Relaxed structures: GdGa3O6

A uniaxial stress strained GdGa3O6 along [0001]. Positive strain is tensile. Indices refer to the conventional cell of the ordered crystal (R3). The atoms and the rest of the lattice relaxed, so that the only stress is the imposed one.

GdGa3O6 (R3), -2.4% uniaxial strain along [0001], spin-polarized, relaxed in PBEsol:
{"group": "R3", "cell": {"a": 5.241, "c": 13.347}, "sites": [["Ga", "3a", 0, 0, 0.1458], ["Ga", "3a", 0, 0, 0.3577], ["Ga", "3a", 0, 0, 0.8503], ["Gd", "3a", 0, 0, 0.6195], ["O", "9b", 0.0266, 0.3444, 0.424], ["O", "9b", 0.0869, 0.7292, 0.9183]]}

GdGa3O6 (R3), -2.4% uniaxial strain along [0001], spin-polarized, relaxed in r2SCAN:
{"group": "R3", "cell": {"a": 5.238, "c": 13.343}, "sites": [["Ga", "3a", 0, 0, 0.1459], ["Ga", "3a", 0, 0, 0.3573], ["Ga", "3a", 0, 0, 0.8499], ["Gd", "3a", 0, 0, 0.618], ["O", "9b", 0.0259, 0.3421, 0.4246], ["O", "9b", 0.0892, 0.7322, 0.9183]]}

GdGa3O6 (R3), -2.4% uniaxial strain along [0001], spin-polarized, relaxed in HSE06:
{"group": "R3", "cell": {"a": 5.233, "c": 13.375}, "sites": [["Ga", "3a", 0, 0, 0.15], ["Ga", "3a", 0, 0, 0.6426], ["Ga", "3a", 0, 0, 0.8537], ["Gd", "3a", 0, 0, 0.3803], ["O", "9b", 0.0092, 0.3588, 0.909], ["O", "9b", 0.0241, 0.6024, 0.4154]]}

GdGa3O6 (R3), -1.2% uniaxial strain along [0001], spin-polarized, relaxed in PBEsol:
{"group": "R3", "cell": {"a": 5.227, "c": 13.511}, "sites": [["Ga", "3a", 0, 0, 0.1466], ["Ga", "3a", 0, 0, 0.3577], ["Ga", "3a", 0, 0, 0.8498], ["Gd", "3a", 0, 0, 0.6212], ["O", "9b", 0.026, 0.3448, 0.4237], ["O", "9b", 0.087, 0.7295, 0.9179]]}

GdGa3O6 (R3), -1.2% uniaxial strain along [0001], spin-polarized, relaxed in r2SCAN:
{"group": "R3", "cell": {"a": 5.224, "c": 13.507}, "sites": [["Ga", "3a", 0, 0, 0.1507], ["Ga", "3a", 0, 0, 0.6427], ["Ga", "3a", 0, 0, 0.8532], ["Gd", "3a", 0, 0, 0.3802], ["O", "9b", 0.0092, 0.3586, 0.909], ["O", "9b", 0.0234, 0.6007, 0.4154]]}

GdGa3O6 (R3), -1.2% uniaxial strain along [0001], spin-polarized, relaxed in HSE06:
{"group": "R3", "cell": {"a": 5.22, "c": 13.539}, "sites": [["Ga", "3a", 0, 0, 0.1505], ["Ga", "3a", 0, 0, 0.6426], ["Ga", "3a", 0, 0, 0.8529], ["Gd", "3a", 0, 0, 0.3785], ["O", "9b", 0.0095, 0.3583, 0.9093], ["O", "9b", 0.0239, 0.6022, 0.4159]]}

GdGa3O6 (R3), +1.2% uniaxial strain along [0001], spin-polarized, relaxed in PBEsol:
{"group": "R3", "cell": {"a": 5.2, "c": 13.84}, "sites": [["Ga", "3a", 0, 0, 0.1483], ["Ga", "3a", 0, 0, 0.3579], ["Ga", "3a", 0, 0, 0.8487], ["Gd", "3a", 0, 0, 0.6246], ["O", "9b", 0.0248, 0.3453, 0.4232], ["O", "9b", 0.0866, 0.7297, 0.917]]}

GdGa3O6 (R3), +1.2% uniaxial strain along [0001], spin-polarized, relaxed in r2SCAN:
{"group": "R3", "cell": {"a": 5.197, "c": 13.835}, "sites": [["Ga", "3a", 0, 0, 0.1517], ["Ga", "3a", 0, 0, 0.6424], ["Ga", "3a", 0, 0, 0.8516], ["Gd", "3a", 0, 0, 0.3768], ["O", "9b", 0.0098, 0.3575, 0.9096], ["O", "9b", 0.0229, 0.6005, 0.4163]]}

GdGa3O6 (R3), +1.2% uniaxial strain along [0001], spin-polarized, relaxed in HSE06:
{"group": "R3", "cell": {"a": 5.194, "c": 13.868}, "sites": [["Ga", "3a", 0, 0, 0.1514], ["Ga", "3a", 0, 0, 0.6422], ["Ga", "3a", 0, 0, 0.8512], ["Gd", "3a", 0, 0, 0.3752], ["O", "9b", 0.01, 0.3571, 0.9099], ["O", "9b", 0.0234, 0.6022, 0.4167]]}

GdGa3O6 (R3), +2.4% uniaxial strain along [0001], spin-polarized, relaxed in PBEsol:
{"group": "R3", "cell": {"a": 5.187, "c": 14.004}, "sites": [["Ga", "3a", 0, 0, 0.1491], ["Ga", "3a", 0, 0, 0.3581], ["Ga", "3a", 0, 0, 0.8483], ["Gd", "3a", 0, 0, 0.6262], ["O", "9b", 0.0242, 0.3455, 0.4229], ["O", "9b", 0.0861, 0.7294, 0.9165]]}

GdGa3O6 (R3), +2.4% uniaxial strain along [0001], spin-polarized, relaxed in r2SCAN:
{"group": "R3", "cell": {"a": 5.185, "c": 13.999}, "sites": [["Ga", "3a", 0, 0, 0.1493], ["Ga", "3a", 0, 0, 0.3579], ["Ga", "3a", 0, 0, 0.8479], ["Gd", "3a", 0, 0, 0.6248], ["O", "9b", 0.0235, 0.3434, 0.4235], ["O", "9b", 0.0887, 0.7327, 0.9166]]}

GdGa3O6 (R3), +2.4% uniaxial strain along [0001], spin-polarized, relaxed in HSE06:
{"group": "R3", "cell": {"a": 5.182, "c": 14.033}, "sites": [["Ga", "3a", 0, 0, 0.1496], ["Ga", "3a", 0, 0, 0.3582], ["Ga", "3a", 0, 0, 0.8482], ["Gd", "3a", 0, 0, 0.6263], ["O", "9b", 0.0232, 0.3436, 0.4232], ["O", "9b", 0.0873, 0.7309, 0.9161]]}

GdGa3O6 (R3), +2.4% uniaxial strain along [0001], other dimensions held, spin-polarized, relaxed in PBEsol:
{"group": "R3", "cell": {"a": 5.213, "c": 14.004}, "sites": [["Ga", "3a", 0, 0, 0.1492], ["Ga", "3a", 0, 0, 0.3584], ["Ga", "3a", 0, 0, 0.8487], ["Gd", "3a", 0, 0, 0.6264], ["O", "9b", 0.0242, 0.3455, 0.4228], ["O", "9b", 0.0853, 0.7281, 0.9163]]}

GdGa3O6 (R3), +2.4% uniaxial strain along [0001], other dimensions held, spin-polarized, relaxed in r2SCAN:
{"group": "R3", "cell": {"a": 5.21, "c": 13.999}, "sites": [["Ga", "3a", 0, 0, 0.1493], ["Ga", "3a", 0, 0, 0.3582], ["Ga", "3a", 0, 0, 0.8484], ["Gd", "3a", 0, 0, 0.625], ["O", "9b", 0.0235, 0.3433, 0.4234], ["O", "9b", 0.0878, 0.7315, 0.9163]]}

GdGa3O6 (R3), +2.4% uniaxial strain along [0001], other dimensions held, spin-polarized, relaxed in HSE06:
{"group": "R3", "cell": {"a": 5.207, "c": 14.033}, "sites": [["Ga", "3a", 0, 0, 0.1497], ["Ga", "3a", 0, 0, 0.3585], ["Ga", "3a", 0, 0, 0.8486], ["Gd", "3a", 0, 0, 0.6266], ["O", "9b", 0.0232, 0.3435, 0.4231], ["O", "9b", 0.0865, 0.7297, 0.9158]]}
